Relaxed structures: Al2Cu

In strained Al2Cu, one Cu atom in 9 was replaced by Li, Ag or Au. All runs used one cell of 27 atoms, in which the atoms and the lattice normal to the strained plane relaxed.

Li substituting for Cu in Al2Cu (P-3m1), under +2% of biaxial strain in the (0001) plane ({111} on the underlying cubic axes), 1 in 9, relaxed in PBEsol (GPAW):
{"group": "R-3m", "cell": {"a": 8.666, "c": 18.436}, "sites": [["Al", "18h", 0.109, 0.5545, 0.5591], ["Al", "18h", 0.1098, 0.5549, 0.228], ["Al", "18h", 0.111, 0.222, 0.2292], ["Cu", "6c", 0, 0, 0.3343], ["Cu", "18f", 0, 0.3326, 0], ["Li", "3a", 0, 0, 0]]}

Ag substituting for Cu in Al2Cu (P-3m1), under +2% of biaxial strain in the (0001) plane ({111} on the underlying cubic axes), 1 in 9, relaxed in PBEsol (GPAW):
{"group": "R-3m", "cell": {"a": 8.666, "c": 18.444}, "sites": [["Ag", "3a", 0, 0, 0], ["Al", "18h", 0.1044, 0.5522, 0.5597], ["Al", "18h", 0.111, 0.2219, 0.2277], ["Al", "18h", 0.1111, 0.2222, 0.5613], ["Cu", "6c", 0, 0, 0.3335], ["Cu", "18f", 0, 0.3375, 0]]}

Au substituting for Cu in Al2Cu (P-3m1), under +2% of biaxial strain in the (0001) plane ({111} on the underlying cubic axes), 1 in 9, relaxed in PBEsol (GPAW):
{"group": "R-3m", "cell": {"a": 8.666, "c": 18.429}, "sites": [["Al", "18h", 0.1033, 0.5517, 0.5607], ["Al", "18h", 0.1107, 0.2214, 0.2268], ["Al", "18h", 0.1108, 0.2217, 0.5613], ["Au", "3a", 0, 0, 0], ["Cu", "6c", 0, 0, 0.3331], ["Cu", "18f", 0, 0.3409, 0]]}
